Relaxed structures: GaSeCl

In GaSeCl, every Cl atom was replaced by F, Br or I. Each began in the structure of GaSeCl, and the atoms and the lattice relaxed within its symmetry.

GaSeCl (P21/m), relaxed in PBEsol+D3(BJ) (GPAW):
{"group": "P2_1/m", "cell": {"a": 5.162, "b": 3.773, "c": 7.317, "beta": 92.26}, "sites": [["Cl", "2e", 0.2742, 0.25, 0.5975], ["Ga", "2e", 0.024, 0.25, 0.8282], ["Se", "2e", 0.2675, 0.25, 0.1282]]}

GaSeCl (P21/m), relaxed in BEEF-vdW (VASP):
{"group": "P2_1/m", "cell": {"a": 6.005, "b": 3.881, "c": 7.812, "beta": 90.38}, "sites": [["Cl", "2e", 0.2674, 0.75, 0.3783], ["Ga", "2e", 0.0371, 0.75, 0.1645], ["Se", "2e", 0.2174, 0.75, 0.8732]]}

GaSeCl (P21/m), relaxed in LDA (CP2K):
{"group": "P2_1/m", "cell": {"a": 5.287, "b": 3.765, "c": 7.312, "beta": 91.26}, "sites": [["Cl", "2e", 0.2753, 0.25, 0.6], ["Ga", "2e", 0.0292, 0.25, 0.8279], ["Se", "2e", 0.2533, 0.25, 0.1283]]}

GaSeF (P21/m), unstable to distortion according to a learned potential, relaxed in rVV10 (our DFT code):
{"group": "P2_1/m", "cell": {"a": 5.118, "b": 3.872, "c": 6.592, "beta": 104.26}, "sites": [["F", "2e", 0.2027, 0.25, 0.6183], ["Ga", "2e", 0.003, 0.75, 0.1961], ["Se", "2e", 0.2951, 0.25, 0.1763]]}

GaSeF (P21/m), unstable to distortion according to a learned potential, relaxed in LDA (CP2K):
{"group": "P2_1/m", "cell": {"a": 5.04, "b": 3.762, "c": 6.41, "beta": 105.0}, "sites": [["F", "2e", 0.2037, 0.25, 0.6182], ["Ga", "2e", 0.0009, 0.75, 0.1949], ["Se", "2e", 0.2952, 0.25, 0.1798]]}

GaSeBr (P21/m), relaxed in rVV10 (our DFT code):
{"group": "P2_1/m", "cell": {"a": 5.569, "b": 3.897, "c": 7.861, "beta": 91.56}, "sites": [["Br", "2e", 0.2784, 0.25, 0.6044], ["Ga", "2e", 0.0248, 0.25, 0.8346], ["Se", "2e", 0.2475, 0.25, 0.1218]]}

GaSeBr (P21/m), relaxed in HSE06+D3 (VASP):
{"group": "P2_1/m", "cell": {"a": 5.944, "b": 3.834, "c": 7.947, "beta": 90.4}, "sites": [["Br", "2e", 0.2743, 0.25, 0.619], ["Ga", "2e", 0.0338, 0.25, 0.8404], ["Se", "2e", 0.2177, 0.25, 0.1224]]}

GaSeBr (P21/m), relaxed in LDA (CP2K):
{"group": "P2_1/m", "cell": {"a": 5.536, "b": 3.784, "c": 7.613, "beta": 91.86}, "sites": [["Br", "2e", 0.2795, 0.25, 0.6039], ["Ga", "2e", 0.0271, 0.25, 0.8352], ["Se", "2e", 0.243, 0.25, 0.1249]]}

GaSeI (P21/m), relaxed in rVV10 (our DFT code):
{"group": "P2_1/m", "cell": {"a": 5.112, "b": 4.027, "c": 9.393, "beta": 90.07}, "sites": [["Ga", "2e", 0.0221, 0.75, 0.1413], ["I", "2e", 0.2861, 0.75, 0.3701], ["Se", "2e", 0.2643, 0.75, 0.9053]]}

GaSeI (P21/m), relaxed in PBEsol+D3(BJ) (GPAW) (doubtful: it relaxed to a cell whose proportions differ from the given one's by over 8%):
{"group": "P2_1/m", "cell": {"a": 4.595, "b": 3.956, "c": 9.354, "beta": 90.58}, "sites": [["Ga", "2e", 0.0231, 0.25, 0.8611], ["I", "2e", 0.2947, 0.25, 0.6303], ["Se", "2e", 0.2869, 0.25, 0.0943]]}

GaSeI (P21/m), relaxed in HSE06+D3 (VASP):
{"group": "P2_1/m", "cell": {"a": 5.562, "b": 3.935, "c": 9.405, "beta": 91.77}, "sites": [["Ga", "2e", 0.0274, 0.75, 0.1374], ["I", "2e", 0.2771, 0.75, 0.3603], ["Se", "2e", 0.234, 0.75, 0.9075]]}

GaSeI (P21/m), relaxed in LDA (CP2K):
{"group": "P2_1/m", "cell": {"a": 4.88, "b": 3.927, "c": 9.393, "beta": 90.6}, "sites": [["Ga", "2e", 0.0237, 0.75, 0.1373], ["I", "2e", 0.2904, 0.75, 0.3648], ["Se", "2e", 0.2695, 0.75, 0.9088]]}

GaSeBr (P21/m), held on the lattice of GaSeCl, relaxed in r2SCAN+D3(BJ) (our DFT code):
{"group": "P2_1/m", "cell": {"a": 5.492, "b": 3.796, "c": 7.5, "beta": 90.75}, "sites": [["Br", "2e", 0.2756, 0.25, 0.5975], ["Ga", "2e", 0.0193, 0.25, 0.832], ["Se", "2e", 0.2487, 0.25, 0.1194]]}

GaSeBr (P21/m), held on the lattice of GaSeCl, relaxed in rVV10 (our DFT code):
{"group": "P2_1/m", "cell": {"a": 5.399, "b": 3.874, "c": 7.523, "beta": 91.38}, "sites": [["Br", "2e", 0.2787, 0.25, 0.592], ["Ga", "2e", 0.0141, 0.25, 0.8293], ["Se", "2e", 0.2624, 0.25, 0.1194]]}

GaSeBr (P21/m), held on the lattice of GaSeCl, relaxed in HSE06+D3 (VASP):
{"group": "P2_1/m", "cell": {"a": 5.754, "b": 3.807, "c": 7.642, "beta": 90.03}, "sites": [["Br", "2e", 0.2761, 0.25, 0.6042], ["Ga", "2e", 0.0276, 0.25, 0.8346], ["Se", "2e", 0.2309, 0.25, 0.1211]]}

GaSeBr (P21/m), held on the lattice of GaSeCl, relaxed in LDA (CP2K):
{"group": "P2_1/m", "cell": {"a": 5.287, "b": 3.765, "c": 7.312, "beta": 91.27}, "sites": [["Br", "2e", 0.2786, 0.25, 0.5899], ["Ga", "2e", 0.0133, 0.25, 0.8298], ["Se", "2e", 0.2641, 0.25, 0.1185]]}
